Relaxed structures: Sn3GeSi

In Sn3GeSi, every Ge atom was replaced by C or Pb. Each began in the structure of Sn3GeSi, and the atoms and the lattice relaxed within its symmetry.

Sn3GeSi (R3m), relaxed in HSEsol (our DFT code):
{"group": "R3m", "cell": {"a": 4.318, "c": 52.973}, "sites": [["Ge", "3a", 0, 0, 0.749], ["Ge", "3a", 0, 0, 0.8991], ["Si", "3a", 0, 0, 0.1475], ["Si", "3a", 0, 0, 0.7039], ["Sn", "3a", 0, 0, 0.0987], ["Sn", "3a", 0, 0, 0.3024], ["Sn", "3a", 0, 0, 0.3552], ["Sn", "3a", 0, 0, 0.4963], ["Sn", "3a", 0, 0, 0.5494], ["Sn", "3a", 0, 0, 0.9485]]}

Sn3GeSi (R3m), relaxed in LDA (CP2K):
{"group": "R3m", "cell": {"a": 4.283, "c": 52.443}, "sites": [["Ge", "3a", 0, 0, 0.1009], ["Ge", "3a", 0, 0, 0.2509], ["Si", "3a", 0, 0, 0.2963], ["Si", "3a", 0, 0, 0.8524], ["Sn", "3a", 0, 0, 0.0513], ["Sn", "3a", 0, 0, 0.4506], ["Sn", "3a", 0, 0, 0.5036], ["Sn", "3a", 0, 0, 0.645], ["Sn", "3a", 0, 0, 0.6978], ["Sn", "3a", 0, 0, 0.9013]]}

Sn3CSi (R3m), unstable to distortion according to a learned potential, relaxed in r2SCAN (our DFT code):
{"group": "R3m", "cell": {"a": 3.722, "c": 59.084}, "sites": [["C", "3a", 0, 0, 0.1101], ["C", "3a", 0, 0, 0.248], ["Si", "3a", 0, 0, 0.2797], ["Si", "3a", 0, 0, 0.8585], ["Sn", "3a", 0, 0, 0.0719], ["Sn", "3a", 0, 0, 0.4544], ["Sn", "3a", 0, 0, 0.5035], ["Sn", "3a", 0, 0, 0.6361], ["Sn", "3a", 0, 0, 0.6854], ["Sn", "3a", 0, 0, 0.9025]]}

Sn3CSi (R3m), unstable to distortion according to a learned potential, relaxed in PBEsol (our DFT code):
{"group": "R3m", "cell": {"a": 3.675, "c": 58.388}, "sites": [["C", "3a", 0, 0, 0.1083], ["C", "3a", 0, 0, 0.2482], ["Si", "3a", 0, 0, 0.2802], ["Si", "3a", 0, 0, 0.858], ["Sn", "3a", 0, 0, 0.0696], ["Sn", "3a", 0, 0, 0.4527], ["Sn", "3a", 0, 0, 0.5021], ["Sn", "3a", 0, 0, 0.6386], ["Sn", "3a", 0, 0, 0.6897], ["Sn", "3a", 0, 0, 0.9024]]}

Sn3CSi (R3m), unstable to distortion according to a learned potential, relaxed in HSE06 (our DFT code):
{"group": "R3m", "cell": {"a": 3.704, "c": 58.781}, "sites": [["C", "3a", 0, 0, 0.1099], ["C", "3a", 0, 0, 0.2479], ["Si", "3a", 0, 0, 0.2798], ["Si", "3a", 0, 0, 0.8584], ["Sn", "3a", 0, 0, 0.0715], ["Sn", "3a", 0, 0, 0.454], ["Sn", "3a", 0, 0, 0.5032], ["Sn", "3a", 0, 0, 0.6365], ["Sn", "3a", 0, 0, 0.6861], ["Sn", "3a", 0, 0, 0.9026]]}

Sn3CSi (R3m), unstable to distortion according to a learned potential, relaxed in HSEsol (our DFT code):
{"group": "R3m", "cell": {"a": 3.669, "c": 58.202}, "sites": [["C", "3a", 0, 0, 0.1095], ["C", "3a", 0, 0, 0.248], ["Si", "3a", 0, 0, 0.2801], ["Si", "3a", 0, 0, 0.8583], ["Sn", "3a", 0, 0, 0.0709], ["Sn", "3a", 0, 0, 0.4537], ["Sn", "3a", 0, 0, 0.5028], ["Sn", "3a", 0, 0, 0.6371], ["Sn", "3a", 0, 0, 0.6869], ["Sn", "3a", 0, 0, 0.9026]]}

Sn3CSi (R3m), unstable to distortion according to a learned potential, relaxed in LDA (CP2K):
{"group": "R3m", "cell": {"a": 3.645, "c": 57.609}, "sites": [["C", "3a", 0, 0, 0.1094], ["C", "3a", 0, 0, 0.2481], ["Si", "3a", 0, 0, 0.2803], ["Si", "3a", 0, 0, 0.858], ["Sn", "3a", 0, 0, 0.0706], ["Sn", "3a", 0, 0, 0.4537], ["Sn", "3a", 0, 0, 0.5028], ["Sn", "3a", 0, 0, 0.6373], ["Sn", "3a", 0, 0, 0.6874], ["Sn", "3a", 0, 0, 0.9024]]}

Sn3PbSi (R3m), relaxed in r2SCAN (our DFT code):
{"group": "R3m", "cell": {"a": 4.529, "c": 56.066}, "sites": [["Pb", "3a", 0, 0, 0.1002], ["Pb", "3a", 0, 0, 0.2514], ["Si", "3a", 0, 0, 0.2992], ["Si", "3a", 0, 0, 0.8515], ["Sn", "3a", 0, 0, 0.0484], ["Sn", "3a", 0, 0, 0.4538], ["Sn", "3a", 0, 0, 0.5045], ["Sn", "3a", 0, 0, 0.6461], ["Sn", "3a", 0, 0, 0.697], ["Sn", "3a", 0, 0, 0.8979]]}

Sn3PbSi (R3m), relaxed in PBEsol (our DFT code):
{"group": "R3m", "cell": {"a": 4.501, "c": 56.07}, "sites": [["Pb", "3a", 0, 0, 0.1], ["Pb", "3a", 0, 0, 0.2517], ["Si", "3a", 0, 0, 0.2993], ["Si", "3a", 0, 0, 0.8514], ["Sn", "3a", 0, 0, 0.0484], ["Sn", "3a", 0, 0, 0.4541], ["Sn", "3a", 0, 0, 0.5046], ["Sn", "3a", 0, 0, 0.6461], ["Sn", "3a", 0, 0, 0.6968], ["Sn", "3a", 0, 0, 0.8977]]}

Sn3PbSi (R3m), relaxed in HSE06 (our DFT code):
{"group": "R3m", "cell": {"a": 4.524, "c": 55.764}, "sites": [["Pb", "3a", 0, 0, 0.1003], ["Pb", "3a", 0, 0, 0.2512], ["Si", "3a", 0, 0, 0.2992], ["Si", "3a", 0, 0, 0.8515], ["Sn", "3a", 0, 0, 0.0485], ["Sn", "3a", 0, 0, 0.4535], ["Sn", "3a", 0, 0, 0.5045], ["Sn", "3a", 0, 0, 0.646], ["Sn", "3a", 0, 0, 0.6972], ["Sn", "3a", 0, 0, 0.8981]]}

Sn3PbSi (R3m), relaxed in HSEsol (our DFT code):
{"group": "R3m", "cell": {"a": 4.479, "c": 55.178}, "sites": [["Pb", "3a", 0, 0, 0.7488], ["Pb", "3a", 0, 0, 0.8997], ["Si", "3a", 0, 0, 0.1486], ["Si", "3a", 0, 0, 0.7008], ["Sn", "3a", 0, 0, 0.1019], ["Sn", "3a", 0, 0, 0.3028], ["Sn", "3a", 0, 0, 0.3539], ["Sn", "3a", 0, 0, 0.4955], ["Sn", "3a", 0, 0, 0.5465], ["Sn", "3a", 0, 0, 0.9515]]}

Sn3PbSi (R3m), relaxed in LDA (CP2K):
{"group": "R3m", "cell": {"a": 4.426, "c": 54.442}, "sites": [["Pb", "3a", 0, 0, 0.1004], ["Pb", "3a", 0, 0, 0.251], ["Si", "3a", 0, 0, 0.2991], ["Si", "3a", 0, 0, 0.8513], ["Sn", "3a", 0, 0, 0.0487], ["Sn", "3a", 0, 0, 0.4532], ["Sn", "3a", 0, 0, 0.5042], ["Sn", "3a", 0, 0, 0.6462], ["Sn", "3a", 0, 0, 0.6974], ["Sn", "3a", 0, 0, 0.8984]]}

Sn3PbSi (R3m), held on the lattice of Sn3GeSi, relaxed in r2SCAN (our DFT code):
{"group": "R3m", "cell": {"a": 4.368, "c": 53.423}, "sites": [["Pb", "3a", 0, 0, 0.7485], ["Pb", "3a", 0, 0, 0.8998], ["Si", "3a", 0, 0, 0.149], ["Si", "3a", 0, 0, 0.7003], ["Sn", "3a", 0, 0, 0.102], ["Sn", "3a", 0, 0, 0.3031], ["Sn", "3a", 0, 0, 0.3544], ["Sn", "3a", 0, 0, 0.4951], ["Sn", "3a", 0, 0, 0.5462], ["Sn", "3a", 0, 0, 0.9516]]}

Sn3PbSi (R3m), held on the lattice of Sn3GeSi, relaxed in PBEsol (our DFT code):
{"group": "R3m", "cell": {"a": 4.356, "c": 53.216}, "sites": [["Pb", "3a", 0, 0, 0.1001], ["Pb", "3a", 0, 0, 0.2517], ["Si", "3a", 0, 0, 0.2999], ["Si", "3a", 0, 0, 0.8508], ["Sn", "3a", 0, 0, 0.0483], ["Sn", "3a", 0, 0, 0.4541], ["Sn", "3a", 0, 0, 0.5052], ["Sn", "3a", 0, 0, 0.6455], ["Sn", "3a", 0, 0, 0.6967], ["Sn", "3a", 0, 0, 0.8978]]}

Sn3PbSi (R3m), held on the lattice of Sn3GeSi, relaxed in HSE06 (our DFT code):
{"group": "R3m", "cell": {"a": 4.361, "c": 53.401}, "sites": [["Pb", "3a", 0, 0, 0.7485], ["Pb", "3a", 0, 0, 0.8998], ["Si", "3a", 0, 0, 0.149], ["Si", "3a", 0, 0, 0.7004], ["Sn", "3a", 0, 0, 0.102], ["Sn", "3a", 0, 0, 0.3031], ["Sn", "3a", 0, 0, 0.3543], ["Sn", "3a", 0, 0, 0.4951], ["Sn", "3a", 0, 0, 0.5463], ["Sn", "3a", 0, 0, 0.9515]]}

Sn3PbSi (R3m), held on the lattice of Sn3GeSi, relaxed in HSEsol (our DFT code):
{"group": "R3m", "cell": {"a": 4.321, "c": 52.896}, "sites": [["Pb", "3a", 0, 0, 0.7485], ["Pb", "3a", 0, 0, 0.8998], ["Si", "3a", 0, 0, 0.1491], ["Si", "3a", 0, 0, 0.7003], ["Sn", "3a", 0, 0, 0.1019], ["Sn", "3a", 0, 0, 0.3031], ["Sn", "3a", 0, 0, 0.3543], ["Sn", "3a", 0, 0, 0.4952], ["Sn", "3a", 0, 0, 0.5463], ["Sn", "3a", 0, 0, 0.9515]]}

Sn3PbSi (R3m), held on the lattice of Sn3GeSi, relaxed in LDA (CP2K):
{"group": "R3m", "cell": {"a": 4.288, "c": 52.344}, "sites": [["Pb", "3a", 0, 0, 0.7489], ["Pb", "3a", 0, 0, 0.8996], ["Si", "3a", 0, 0, 0.149], ["Si", "3a", 0, 0, 0.7005], ["Sn", "3a", 0, 0, 0.1016], ["Sn", "3a", 0, 0, 0.3027], ["Sn", "3a", 0, 0, 0.354], ["Sn", "3a", 0, 0, 0.4956], ["Sn", "3a", 0, 0, 0.5468], ["Sn", "3a", 0, 0, 0.9513]]}
